BaCuGe3 (I4mm)

BaCuGe3 was built from BaCuSn3 (I4mm) by replacing Sn by Ge.

Structure relaxed by r2SCAN in a DFT program. Relaxed separately: PBEsol.

Computing times, on virtual CPUs of a shared AMD EPYC server
Method | k-points | One run
r2SCAN | 8×8×8 | 49 s on 1 CPU
PBEsol | 8×8×8 | 37 s on 1 CPU
r2SCAN+SOC | 8×8×8 | 2.3 min on 1 CPU
HSE06 | 7×7×7 | 72 s on 4 CPUs
One run is the wall time to compute the 5-atom cell from scratch, at fixed geometry with those k-points, plus any analysis of its bands, orbitals and charges, which differs between methods.

The plasma energy is the unscreened one, from the bands' slopes on the Fermi surface, which was sampled on a fine grid of its own, and not on the k-mesh. It is not the plasmon's energy, which is shifted by transitions between bands. Among metals that have been measured, Drude fits to optical data mostly come within 10% of such values for simple and noble metals. They are up to about 40% lower for transition metals and their compounds, and lower still for strongly correlated ones. The mean over directions is a root mean square, and can be far from the value in any one direction: here the values in the basal plane and along c differ by a factor of up to 2.7. The resistivity is only the part that phonons cause in a perfect, ordered crystal, by the Boltzmann equation with harmonic phonons and no thermal expansion. In tests, half of 74 compounds measured 1.1 to 2 times r2SCAN's value, or 1.2 to 2.1 times PBEsol's, in part from their defects. A quarter measured more, carbides often several times as much, and a few about a third less than was computed. The mean over directions is the inverse of the mean conductivity, and is near a polycrystal's value.

data_BaCuGe3
_symmetry_space_group_name_H-M 'I4mm'
_symmetry_Int_Tables_number 107
_cell_length_a 4.553
_cell_length_b 4.553
_cell_length_c 10.222
_cell_angle_alpha 90
_cell_angle_beta 90
_cell_angle_gamma 90
loop_
_atom_site_label
_atom_site_fract_x
_atom_site_fract_y
_atom_site_fract_z
Cu1 0 0 0.6484
Ge1 0 0 0.3962
Ge2 0 0.5 0.2548
Ba1 0 0 0.0044

Formation energy (eV/atom): r2SCAN gives −0.365, PBEsol gives −0.419
Volume per atom (Å³): r2SCAN gives 21.19, PBEsol gives 20.48
Resistivity from phonons at 300 K (mean over directions), in μΩ cm: r2SCAN gives 15.1, PBEsol gives 13.3
Drude plasma energy (mean over directions), in eV: r2SCAN gives 4.89, PBEsol gives 4.88

It has no band gap in r2SCAN. It has none in HSE06 either.

At 0 K, r2SCAN finds no imaginary vibration in a supercell of 135 atoms.